Relaxed structures: CuPt

In CuPt, every Pt atom was replaced by Co or Ni. Each began in the structure of CuPt, and the atoms and the lattice relaxed within its symmetry.

CuPt (Pmma), relaxed in PBEsol (our DFT code):
{"group": "Pmma", "cell": {"a": 4.336, "b": 2.759, "c": 4.431}, "sites": [["Cu", "2e", 0.25, 0, 0.8109], ["Pt", "2f", 0.25, 0.5, 0.3054]]}

CuPt (Pmma), relaxed in TM (VASP):
{"group": "Pmma", "cell": {"a": 4.337, "b": 2.755, "c": 4.438}, "sites": [["Cu", "2e", 0.25, 0, 0.8124], ["Pt", "2f", 0.25, 0.5, 0.3062]]}

CuCo (Pmma), spin-polarized, relaxed in TM (VASP):
{"group": "Pmma", "cell": {"a": 4.093, "b": 2.428, "c": 4.43}, "sites": [["Co", "2f", 0.25, 0.5, 0.3583], ["Cu", "2e", 0.25, 0, 0.8503]]}

CuCo (Pmma), spin-polarized, relaxed in HSE06 (our DFT code) (doubtful):
{"group": "Pmma", "cell": {"a": 4.335, "b": 2.481, "c": 4.541}, "sites": [["Co", "2f", 0.25, 0.5, 0.3536], ["Cu", "2e", 0.25, 0, 0.8538]]}

CuNi (Pmma), relaxed in PBEsol (our DFT code):
{"group": "Pmma", "cell": {"a": 4.07, "b": 2.468, "c": 4.301}, "sites": [["Cu", "2e", 0.25, 0, 0.837], ["Ni", "2f", 0.25, 0.5, 0.3406]]}

CuNi (Pmma), relaxed in TM (VASP):
{"group": "Pmma", "cell": {"a": 4.069, "b": 2.458, "c": 4.314}, "sites": [["Cu", "2e", 0.25, 0, 0.8405], ["Ni", "2f", 0.25, 0.5, 0.3422]]}

CuNi (Pmma), held on the lattice of CuPt, spin-polarized, relaxed in PBEsol (our DFT code):
{"group": "Pmma", "cell": {"a": 4.337, "b": 2.759, "c": 4.428}, "sites": [["Cu", "2e", 0.25, 0, 0.827], ["Ni", "2f", 0.25, 0.5, 0.335]]}

CuNi (Pmma), held on the lattice of CuPt, spin-polarized, relaxed in r2SCAN (our DFT code):
{"group": "Pmma", "cell": {"a": 4.36, "b": 2.775, "c": 4.449}, "sites": [["Cu", "2e", 0.25, 0, 0.83], ["Ni", "2f", 0.25, 0.5, 0.3378]]}

CuNi (Pmma), held on the lattice of CuPt, spin-polarized, relaxed in TM (VASP):
{"group": "Pmma", "cell": {"a": 4.333, "b": 2.758, "c": 4.436}, "sites": [["Cu", "2e", 0.25, 0, 0.8307], ["Ni", "2f", 0.25, 0.5, 0.3394]]}

CuNi (Pmma), held on the lattice of CuPt, spin-polarized, relaxed in HSE06 (our DFT code) (doubtful):
{"group": "Pmma", "cell": {"a": 4.377, "b": 2.776, "c": 4.471}, "sites": [["Cu", "2e", 0.25, 0, 0.8234], ["Ni", "2f", 0.25, 0.5, 0.326]]}
